Crystal record: Mg2Cd2Se3S (Cm)

Mg2Cd2Se3S was modelled from MgCdS2 (P3m1; itself made from CdS by substitution) by replacing 75% of the S by Se in an ordered pattern.

PBEsol: plane-wave DFT (our DFT code), gave the structure
PET-OMAD-S: machine-learned potential, relaxed for itself
PBE+D3(BJ): plane-wave DFT (VASP), at the PBEsol geometry

Computing times, on virtual CPUs of a shared Intel Xeon (Granite Rapids) server
Method | k-points | One run
PBEsol (our DFT code) | 6×6×6 | 3.3 min on 1 CPU
PBE+D3(BJ) (VASP) | 6×6×6 | not given
PET-OMAD-S | n/a | 1 s on 1 CPU
One run is the wall time to compute the 8-atom cell from scratch, at fixed geometry with those k-points, plus any analysis of its bands, orbitals and charges, which differs between methods.

The formation energy's elemental references include the S8 molecule.

The crystal is monoclinic, Cm (No. 8), with a = 15.460 Å, b = 4.218 Å, c = 7.300 Å, β = 118.1°. Its sites are Mg 2a (0.5053, 0, 0.837), 2a (0.9972, 0, 0.332); Se 2a (0.4388, 0, 0.440), 2a (0.9446, 0, 0.943), 2a (0.1851, 0, 0.520); S 2a (0.6860, 0, 0.018); Cd 2a (0.2454, 0, 0.238), 2a (0.7516, 0, 0.759).

Band gap (eV): PBEsol gives 1.43, PBE+D3(BJ) gives 1.56
Formation energy (eV/atom): PBEsol gives −0.916, PET-OMAD-S gives −0.912
Volume per atom (Å³): PBEsol gives 26.23, PET-OMAD-S gives 26.24
Mean static permittivity: PBEsol gives 8.6
Bulk modulus (GPa): PBEsol gives 52, PET-OMAD-S gives 50
Harmonic-mean electron mass (m_e): PBEsol gives 0.140, PBE+D3(BJ) gives 0.150

In PBEsol the gap is direct in this ordered cell; the valence edge is mainly Se p and S p.

At 0 K, PBEsol finds no imaginary vibration at the zone centre. Its PBEsol energy of mixing from MgCdS2 and MgCdSe2 in the P3m1 structure is +10 meV/atom.